Relaxed structures: IrInO4

Films of IrInO4 with (001) faces were cut to different thicknesses. Each has the bulk's composition, and bare surfaces. Indices refer to the conventional cell of the ordered crystal (P2/c). The in-plane lattice was held at the bulk's, and all atoms relaxed.

IrInO4 (P2/c), relaxed in PBEsol:
{"group": "P2/c", "cell": {"a": 4.602, "b": 5.759, "c": 5.308, "beta": 92.99}, "sites": [["In", "2e", 0, 0.1629, 0.75], ["Ir", "2f", 0.5, 0.3555, 0.25], ["O", "4g", 0.2465, 0.1274, 0.098], ["O", "4g", 0.284, 0.3981, 0.5603]]}

The (001) surface of IrInO4 (P2/c), 5.3 Å film, relaxed in r2SCAN:
12
Lattice="4.6077 0 0 0 5.7522 0 0 0 17.6607" pbc="T T F"
O 0.786 2.551 6.642
O 1.217 5.262 6.657
Ir 1.838 3.809 7.508
In 4.465 0.951 7.581
O 3.317 5.016 8.187
O 2.912 2.322 8.345
O 1.144 3.43 9.316
O 0.738 0.736 9.473
In 4.198 4.801 10.08
Ir 2.217 1.943 10.152
O 2.838 0.49 11.004
O 3.27 3.201 11.019

The (001) surface of IrInO4 (P2/c), 5.3 Å film, relaxed in PBEsol:
12
Lattice="4.602 0 0 0 5.7593 0 0 0 17.6607" pbc="T T F"
O 0.765 2.6 6.648
O 1.234 5.294 6.66
Ir 1.836 3.83 7.524
In 4.466 0.959 7.572
O 3.326 5.008 8.177
O 2.883 2.315 8.328
O 1.167 3.444 9.333
O 0.724 0.751 9.484
Ir 2.214 1.929 10.137
In 4.186 4.8 10.088
O 2.817 0.465 11.001
O 3.285 3.16 11.013

The (001) surface of IrInO4 (P2/c), 7.9 Å film, relaxed in r2SCAN:
18
Lattice="4.6077 0 0 0 5.7522 0 0 0 20.3104" pbc="T T F"
O 0.854 2.502 6.612
O 1.131 5.215 6.675
Ir 1.839 3.777 7.517
In 4.404 0.932 7.56
O 3.277 4.897 8.23
O 2.905 2.201 8.365
O 0.985 3.373 9.234
O 0.852 0.617 9.35
Ir 1.958 1.965 10.155
In 4.262 4.792 10.155
O 3.065 0.617 10.961
O 2.932 3.373 11.076
O 1.012 2.201 11.945
O 0.64 4.897 12.081
In 4.121 0.932 12.75
Ir 2.078 3.777 12.793
O 2.786 5.215 13.636
O 3.063 2.502 13.698

The (001) surface of IrInO4 (P2/c), 7.9 Å film, relaxed in PBEsol:
18
Lattice="4.602 0 0 0 5.7593 0 0 0 20.3104" pbc="T T F"
O 0.861 2.52 6.614
O 1.136 5.22 6.679
Ir 1.839 3.784 7.541
In 4.406 0.938 7.554
O 3.27 4.906 8.225
O 2.903 2.217 8.388
O 0.976 3.359 9.239
O 0.859 0.604 9.348
Ir 1.956 1.957 10.155
In 4.257 4.797 10.155
O 3.053 0.604 10.962
O 2.936 3.359 11.071
O 1.009 2.217 11.923
O 0.642 4.906 12.085
In 4.108 0.938 12.756
Ir 2.073 3.784 12.77
O 2.776 5.22 13.632
O 3.051 2.52 13.696

The (001) surface of IrInO4 (P2/c), 10.6 Å film, relaxed in r2SCAN:
24
Lattice="4.6077 0 0 0 5.7522 0 0 0 22.9601" pbc="T T F"
O 0.878 2.565 6.607
O 1.11 5.287 6.659
Ir 1.832 3.864 7.508
In 4.408 1.018 7.565
O 3.258 4.991 8.209
O 2.922 2.295 8.392
O 0.959 3.44 9.204
O 0.831 0.688 9.357
Ir 1.95 2.047 10.15
In 4.203 4.852 10.142
O 3.077 0.755 10.98
O 2.881 3.495 11.102
O 0.898 2.258 11.858
O 0.701 4.997 11.98
In 4.184 0.901 12.818
Ir 1.828 3.706 12.81
O 2.948 5.064 13.603
O 2.819 2.313 13.756
O 0.857 3.457 14.568
O 0.521 0.761 14.751
In 3.978 4.734 15.396
Ir 1.946 1.888 15.452
O 2.668 0.465 16.301
O 2.901 3.187 16.353

The (001) surface of IrInO4 (P2/c), 10.6 Å film, relaxed in PBEsol:
24
Lattice="4.602 0 0 0 5.7593 0 0 0 22.9601" pbc="T T F"
O 0.884 2.583 6.612
O 1.116 5.294 6.667
Ir 1.83 3.871 7.534
In 4.408 1.026 7.564
O 3.249 5.004 8.211
O 2.919 2.316 8.421
O 0.953 3.433 9.214
O 0.834 0.683 9.363
In 4.195 4.855 10.146
Ir 1.947 2.045 10.154
O 3.069 0.75 10.979
O 2.88 3.485 11.12
O 0.894 2.275 11.84
O 0.705 5.01 11.981
In 4.182 0.904 12.814
Ir 1.827 3.715 12.806
O 2.94 5.076 13.597
O 2.821 2.327 13.746
O 0.855 3.443 14.539
O 0.525 0.755 14.749
Ir 1.944 1.888 15.426
In 3.969 4.733 15.396
O 2.658 0.465 16.293
O 2.89 3.176 16.348
